Relaxed structures: ZrB12

Films of ZrB12 with (001) faces were cut to different thicknesses. Each has the bulk's composition, and bare surfaces. The in-plane lattice was held at the bulk's, and all atoms relaxed.

The (001) surface of ZrB12 (Fm-3m), 3.7 Å film, relaxed in LDA (CP2K):
13
Lattice="5.1618 0 0 0 5.1618 0 0 0 15.4986" pbc="T T F"
B 0.83 0.83 6.531
B 4.332 0.83 6.531
B 0.83 4.332 6.531
B 4.332 4.332 6.531
B 1.765 0 7.749
B 3.397 0 7.749
B 0 1.765 7.749
Zr 2.581 2.581 7.749
B 0 3.397 7.749
B 0.83 0.83 8.968
B 4.332 0.83 8.968
B 0.83 4.332 8.968
B 4.332 4.332 8.968

The (001) surface of ZrB12 (Fm-3m), 7.4 Å film, relaxed in LDA (CP2K):
26
Lattice="5.1618 0 0 0 5.1618 0 0 0 19.1839" pbc="T T F"
B 0.832 0.832 6.581
B 4.33 0.832 6.581
B 0.832 4.33 6.581
B 4.33 4.33 6.581
B 1.764 0 7.754
B 3.398 0 7.754
B 0 1.764 7.754
B 0 3.398 7.754
Zr 2.581 2.581 7.905
B 0.874 0.874 9.005
B 4.288 0.874 9.005
B 0.874 4.288 9.005
B 4.288 4.288 9.005
B 1.707 1.707 10.179
B 3.455 1.707 10.179
B 1.707 3.455 10.179
B 3.455 3.455 10.179
Zr 0 0 11.278
B 2.581 0.817 11.43
B 0.817 2.581 11.43
B 4.345 2.581 11.43
B 2.581 4.345 11.43
B 1.749 1.749 12.603
B 3.413 1.749 12.603
B 1.749 3.413 12.603
B 3.413 3.413 12.603

The (001) surface of ZrB12 (Fm-3m), 11.1 Å film, relaxed in LDA (CP2K):
39
Lattice="5.1618 0 0 0 5.1618 0 0 0 22.8692" pbc="T T F"
B 0.832 0.832 6.617
B 4.329 0.832 6.617
B 0.832 4.329 6.617
B 4.329 4.329 6.617
B 1.767 0 7.779
B 3.394 0 7.779
B 0 1.767 7.779
B 0 3.394 7.779
Zr 2.581 2.581 7.923
B 0.87 0.87 9.021
B 4.292 0.87 9.021
B 0.87 4.292 9.021
B 4.292 4.292 9.021
B 1.707 1.707 10.187
B 3.454 1.707 10.187
B 1.707 3.454 10.187
B 3.454 3.454 10.187
Zr 0 0 11.435
B 2.581 0.834 11.435
B 0.834 2.581 11.435
B 4.328 2.581 11.435
B 2.581 4.328 11.435
B 1.707 1.707 12.682
B 3.454 1.707 12.682
B 1.707 3.454 12.682
B 3.454 3.454 12.682
B 0.87 0.87 13.848
B 4.292 0.87 13.848
B 0.87 4.292 13.848
B 4.292 4.292 13.848
Zr 2.581 2.581 14.946
B 1.767 0 15.09
B 3.394 0 15.09
B 0 1.767 15.09
B 0 3.394 15.09
B 0.832 0.832 16.252
B 4.329 0.832 16.252
B 0.832 4.329 16.252
B 4.329 4.329 16.252
